Relaxed structures: Ca3GeS

A uniaxial stress strained Ca3GeS along [010]. Positive strain is tensile. The atoms and the rest of the lattice relaxed, so that the only stress is the imposed one.

Ca3GeS (Imma), unstable to distortion according to a learned potential, relaxed in r2SCAN (our DFT code):
{"group": "Imma", "cell": {"a": 7.287, "b": 10.739, "c": 7.265}, "sites": [["Ca", "4e", 0, 0.25, 0.3736], ["Ca", "8g", 0.25, 0.0773, 0.75], ["Ge", "4e", 0, 0.25, 0.9715], ["S", "4b", 0, 0, 0.5]]}

Ca3GeS (Imma), unstable to distortion according to a learned potential, relaxed in r2SCAN+rVV10 (our DFT code):
{"group": "Imma", "cell": {"a": 7.259, "b": 10.662, "c": 7.256}, "sites": [["Ca", "4e", 0, 0.25, 0.3745], ["Ca", "8g", 0.25, 0.0763, 0.75], ["Ge", "4e", 0, 0.25, 0.9727], ["S", "4b", 0, 0, 0.5]]}

Ca3GeS (Imma), unstable to distortion according to a learned potential, relaxed in LDA (CP2K):
{"group": "Imma", "cell": {"a": 7.197, "b": 10.505, "c": 7.172}, "sites": [["Ca", "4e", 0, 0.25, 0.3738], ["Ca", "8g", 0.25, 0.0753, 0.75], ["Ge", "4e", 0, 0.25, 0.9722], ["S", "4b", 0, 0, 0.5]]}

Ca3GeS (Imma), -1.5% uniaxial strain along [010], relaxed in r2SCAN (our DFT code):
{"group": "Imma", "cell": {"a": 7.295, "b": 10.579, "c": 7.302}, "sites": [["Ca", "4e", 0, 0.25, 0.627], ["Ca", "8g", 0.25, 0.0756, 0.25], ["Ge", "4e", 0, 0.25, 0.0265], ["S", "4b", 0, 0, 0.5]]}

Ca3GeS (Imma), -1.5% uniaxial strain along [010], relaxed in PBEsol (our DFT code):
{"group": "Imma", "cell": {"a": 7.231, "b": 10.399, "c": 7.26}, "sites": [["Ca", "4e", 0, 0.25, 0.6243], ["Ca", "8g", 0.25, 0.0733, 0.25], ["Ge", "4e", 0, 0.25, 0.0244], ["S", "4b", 0, 0, 0.5]]}

Ca3GeS (Imma), -1.5% uniaxial strain along [010], relaxed in LDA (CP2K):
{"group": "Imma", "cell": {"a": 7.201, "b": 10.348, "c": 7.213}, "sites": [["Ca", "4e", 0, 0.25, 0.6269], ["Ca", "8g", 0.25, 0.0737, 0.25], ["Ge", "4e", 0, 0.25, 0.0256], ["S", "4b", 0, 0, 0.5]]}

Ca3GeS (Imma), -3% uniaxial strain along [010], relaxed in r2SCAN (our DFT code):
{"group": "Imma", "cell": {"a": 7.302, "b": 10.418, "c": 7.341}, "sites": [["Ca", "4e", 0, 0.25, 0.6278], ["Ca", "8g", 0.25, 0.0739, 0.25], ["Ge", "4e", 0, 0.25, 0.0244], ["S", "4b", 0, 0, 0.5]]}

Ca3GeS (Imma), -3% uniaxial strain along [010], relaxed in PBEsol (our DFT code):
{"group": "Imma", "cell": {"a": 7.236, "b": 10.24, "c": 7.301}, "sites": [["Ca", "4e", 0, 0.25, 0.6253], ["Ca", "8g", 0.25, 0.0716, 0.25], ["Ge", "4e", 0, 0.25, 0.0222], ["S", "4b", 0, 0, 0.5]]}

Ca3GeS (Imma), -3% uniaxial strain along [010], relaxed in LDA (CP2K):
{"group": "Imma", "cell": {"a": 7.206, "b": 10.19, "c": 7.254}, "sites": [["Ca", "4e", 0, 0.25, 0.628], ["Ca", "8g", 0.25, 0.0721, 0.25], ["Ge", "4e", 0, 0.25, 0.0234], ["S", "4b", 0, 0, 0.5]]}

Ca3GeS (Imma), -4.5% uniaxial strain along [010], relaxed in r2SCAN (our DFT code):
{"group": "Imma", "cell": {"a": 7.309, "b": 10.257, "c": 7.381}, "sites": [["Ca", "4e", 0, 0.25, 0.6289], ["Ca", "8g", 0.25, 0.0721, 0.25], ["Ge", "4e", 0, 0.25, 0.0224], ["S", "4b", 0, 0, 0.5]]}

Ca3GeS (Imma), -4.5% uniaxial strain along [010], relaxed in PBEsol (our DFT code):
{"group": "Imma", "cell": {"a": 7.24, "b": 10.082, "c": 7.343}, "sites": [["Ca", "4e", 0, 0.25, 0.6267], ["Ca", "8g", 0.25, 0.07, 0.25], ["Ge", "4e", 0, 0.25, 0.02], ["S", "4b", 0, 0, 0.5]]}

Ca3GeS (Imma), -4.5% uniaxial strain along [010], relaxed in r2SCAN+rVV10 (our DFT code):
{"group": "Imma", "cell": {"a": 7.278, "b": 10.183, "c": 7.374}, "sites": [["Ca", "4e", 0, 0.25, 0.6284], ["Ca", "8g", 0.25, 0.0712, 0.25], ["Ge", "4e", 0, 0.25, 0.0211], ["S", "4b", 0, 0, 0.5]]}

Ca3GeS (Imma), -4.5% uniaxial strain along [010], relaxed in LDA (CP2K):
{"group": "Imma", "cell": {"a": 7.21, "b": 10.032, "c": 7.296}, "sites": [["Ca", "4e", 0, 0.25, 0.6294], ["Ca", "8g", 0.25, 0.0705, 0.25], ["Ge", "4e", 0, 0.25, 0.0213], ["S", "4b", 0, 0, 0.5]]}

Ca3GeS (Imma), -4.5% uniaxial strain along [010], other dimensions held, relaxed in r2SCAN (our DFT code):
{"group": "Imma", "cell": {"a": 7.287, "b": 10.257, "c": 7.264}, "sites": [["Ca", "4e", 0, 0.25, 0.3726], ["Ca", "8g", 0.25, 0.0725, 0.75], ["Ge", "4e", 0, 0.25, 0.976], ["S", "4b", 0, 0, 0.5]]}

Ca3GeS (Imma), -4.5% uniaxial strain along [010], other dimensions held, relaxed in PBEsol (our DFT code):
{"group": "Imma", "cell": {"a": 7.226, "b": 10.082, "c": 7.22}, "sites": [["Ca", "4e", 0, 0.25, 0.6254], ["Ca", "8g", 0.25, 0.0703, 0.25], ["Ge", "4e", 0, 0.25, 0.0221], ["S", "4b", 0, 0, 0.5]]}

Ca3GeS (Imma), -4.5% uniaxial strain along [010], other dimensions held, relaxed in LDA (CP2K):
{"group": "Imma", "cell": {"a": 7.197, "b": 10.032, "c": 7.172}, "sites": [["Ca", "4e", 0, 0.25, 0.628], ["Ca", "8g", 0.25, 0.0709, 0.25], ["Ge", "4e", 0, 0.25, 0.0234], ["S", "4b", 0, 0, 0.5]]}
